Relaxed structures: BaSr2Hf3O9

In BaSr2Hf3O9, one Hf atom in 6 (site 1 of 2) was replaced by Y or Ta. All runs used one cell of 30 atoms, in which the atoms and the lattice relaxed.

BaSr2Hf3O9 (P4/mmm), relaxed in r2SCAN+D3(BJ):
{"group": "P4/mmm", "cell": {"a": 4.128, "c": 12.382}, "sites": [["Ba", "1b", 0, 0, 0.5], ["Hf", "1c", 0.5, 0.5, 0], ["Hf", "2h", 0.5, 0.5, 0.3305], ["O", "1d", 0.5, 0.5, 0.5], ["O", "2f", 0, 0.5, 0], ["O", "2h", 0.5, 0.5, 0.1656], ["O", "4i", 0, 0.5, 0.3282], ["Sr", "2g", 0, 0, 0.1653]]}

Y substituting for Hf (site 1 of 2) in BaSr2Hf3O9 (P4/mmm), 1 in 6, spin-polarized, relaxed in r2SCAN:
30
Lattice="-4.1729 4.1729 0 -4.1729 -4.1729 0 0 -4.1729 12.5569" pbc="T T T"
O -4.173 -4.173 1.922
Ba -6.259 -2.086 1.98
Ba -2.086 -2.086 1.98
O -4.173 0 2.031
Y -4.173 -4.173 4.137
Hf -4.173 0 4.152
O -4.173 -2.016 4.273
O -6.189 0 4.273
O -2.157 0 4.273
O -4.173 2.016 4.273
Sr -6.259 -2.086 6.126
Sr -2.086 -2.086 6.126
O -4.173 -4.173 6.35
O -4.173 0 6.285
Hf -4.173 -4.173 8.338
Hf -4.173 0 8.318
O -4.173 -6.262 8.412
O -6.262 -4.173 8.412
O -2.084 -4.173 8.412
O -4.173 -2.084 8.412
Sr -6.259 -2.086 10.349
Sr -2.086 -2.086 10.349
O -4.173 -4.173 10.425
O -4.173 0 10.389
O -4.173 -6.255 12.433
O -6.255 -4.173 12.433
O -2.091 -4.173 12.433
O -4.173 -2.091 12.433
Hf -4.173 0 12.436
Hf -4.173 -4.173 12.453

Y substituting for Hf (site 1 of 2) in BaSr2Hf3O9 (P4/mmm), 1 in 6, spin-polarized, relaxed in PBEsol:
30
Lattice="-4.152 4.152 0 -4.152 -4.152 0 0 -4.152 12.5478" pbc="T T T"
O -4.152 -4.152 1.928
Ba -6.228 -2.076 1.912
Ba -2.076 -2.076 1.912
O -4.152 0 2.04
Y -4.152 -4.152 4.114
Hf -4.152 0 4.125
O -4.152 -2.009 4.312
O -6.161 0 4.312
O -2.143 0 4.312
O -4.152 2.009 4.312
Sr -6.228 -2.076 6.044
Sr -2.076 -2.076 6.044
O -4.152 -4.152 6.339
O -4.152 0 6.284
Hf -4.152 -4.152 8.319
Hf -4.152 0 8.299
O -4.152 -6.23 8.451
O -6.23 -4.152 8.451
O -2.074 -4.152 8.451
O -4.152 -2.074 8.451
Sr -6.228 -2.076 10.253
Sr -2.076 -2.076 10.253
O -4.152 -4.152 10.423
O -4.152 0 10.39
Hf -4.152 -4.152 12.431
Hf -4.152 0 12.417
O -4.152 -6.223 12.469
O -6.223 -4.152 12.469
O -2.081 -4.152 12.469
O -4.152 -2.081 12.469

Y substituting for Hf (site 1 of 2) in BaSr2Hf3O9 (P4/mmm), 1 in 6, spin-polarized, relaxed in r2SCAN+D3(BJ):
30
Lattice="-4.1622 4.1622 0 -4.1622 -4.1622 0 0 -4.1622 12.5211" pbc="T T T"
O -4.162 -4.162 1.918
Ba -6.243 -2.081 1.984
Ba -2.081 -2.081 1.984
O -4.162 0 2.025
Y -4.162 -4.162 4.126
Hf -4.162 0 4.143
O -4.162 -2.012 4.256
O -6.174 0 4.256
O -2.15 0 4.256
O -4.162 2.012 4.256
Sr -6.243 -2.081 6.126
Sr -2.081 -2.081 6.126
O -4.162 -4.162 6.328
O -4.162 0 6.263
Hf -4.162 -4.162 8.315
Hf -4.162 0 8.294
O -4.162 -6.246 8.381
O -6.246 -4.162 8.381
O -2.078 -4.162 8.381
O -4.162 -2.078 8.381
Sr -6.243 -2.081 10.325
Sr -2.081 -2.081 10.325
O -4.162 -4.162 10.394
O -4.162 0 10.358
O -4.162 -6.239 12.395
O -6.239 -4.162 12.395
Hf -4.162 -4.162 12.42
O -2.086 -4.162 12.395
O -4.162 -2.086 12.395
Hf -4.162 0 12.401

Ta substituting for Hf (site 1 of 2) in BaSr2Hf3O9 (P4/mmm), 1 in 6, relaxed in r2SCAN:
30
Lattice="-4.1203 4.1203 0 -4.1203 -4.1203 0 0 -4.1203 12.3849" pbc="T T T"
Ba -6.181 -2.06 2.023
Ba -2.06 -2.06 2.023
O -4.12 0 2.023
O -4.12 -4.12 2.072
Ta -4.12 -4.12 4.12
O -4.12 -2.1 4.138
O -6.22 0 4.138
Hf -4.12 0 4.117
O -2.02 0 4.138
O -4.12 2.1 4.138
O -4.12 -4.12 6.112
Sr -6.181 -2.06 6.191
Sr -2.06 -2.06 6.191
O -4.12 0 6.151
O -4.12 -6.179 8.179
O -6.179 -4.12 8.179
Hf -4.12 -4.12 8.204
O -2.062 -4.12 8.179
O -4.12 -2.062 8.179
Hf -4.12 0 8.208
O -4.12 -4.12 10.25
Sr -6.181 -2.06 10.277
Sr -2.06 -2.06 10.277
O -4.12 0 10.265
O -4.12 -6.182 12.285
O -6.182 -4.12 12.285
Hf -4.12 -4.12 12.311
O -2.059 -4.12 12.285
O -4.12 -2.059 12.285
Hf -4.12 0 12.315

Ta substituting for Hf (site 1 of 2) in BaSr2Hf3O9 (P4/mmm), 1 in 6, relaxed in PBEsol:
30
Lattice="-4.1056 4.1056 0 -4.1056 -4.1056 0 0 -4.1056 12.3356" pbc="T T T"
Ba -6.158 -2.053 2.016
Ba -2.053 -2.053 2.016
O -4.106 0 2.015
O -4.106 -4.106 2.064
Ta -4.106 -4.106 4.099
O -4.106 -2.093 4.111
O -6.198 0 4.111
Hf -4.106 0 4.097
O -2.013 0 4.111
O -4.106 2.093 4.111
O -4.106 -4.106 6.083
O -4.106 0 6.123
Sr -6.158 -2.053 6.182
Sr -2.053 -2.053 6.182
O -4.106 -6.157 8.137
O -6.157 -4.106 8.137
O -2.054 -4.106 8.137
O -4.106 -2.054 8.137
Hf -4.106 -4.106 8.172
Hf -4.106 0 8.176
O -4.106 -4.106 10.21
O -4.106 0 10.226
Sr -6.158 -2.053 10.252
Sr -2.053 -2.053 10.252
O -4.106 -6.16 12.241
O -6.16 -4.106 12.241
O -2.051 -4.106 12.241
O -4.106 -2.051 12.241
Hf -4.106 -4.106 12.267
Hf -4.106 0 12.272

Ta substituting for Hf (site 1 of 2) in BaSr2Hf3O9 (P4/mmm), 1 in 6, relaxed in r2SCAN+D3(BJ):
30
Lattice="-4.1101 4.1101 0 -4.1101 -4.1101 0 0 -4.1101 12.3537" pbc="T T T"
Ba -6.165 -2.055 2.017
Ba -2.055 -2.055 2.017
O -4.11 0 2.018
O -4.11 -4.11 2.066
Ta -4.11 -4.11 4.109
O -4.11 -2.094 4.129
O -6.204 0 4.129
Hf -4.11 0 4.106
O -2.016 0 4.129
O -4.11 2.094 4.129
O -4.11 -4.11 6.097
O -4.11 0 6.136
Sr -6.165 -2.055 6.176
Sr -2.055 -2.055 6.176
O -4.11 -6.164 8.159
O -6.164 -4.11 8.159
Hf -4.11 -4.11 8.183
O -2.056 -4.11 8.159
O -4.11 -2.056 8.159
Hf -4.11 0 8.188
O -4.11 -4.11 10.224
O -4.11 0 10.24
Sr -6.165 -2.055 10.25
Sr -2.055 -2.055 10.25
O -4.11 -6.167 12.254
O -6.167 -4.11 12.254
Hf -4.11 -4.11 12.28
O -2.054 -4.11 12.254
O -4.11 -2.054 12.254
Hf -4.11 0 12.285
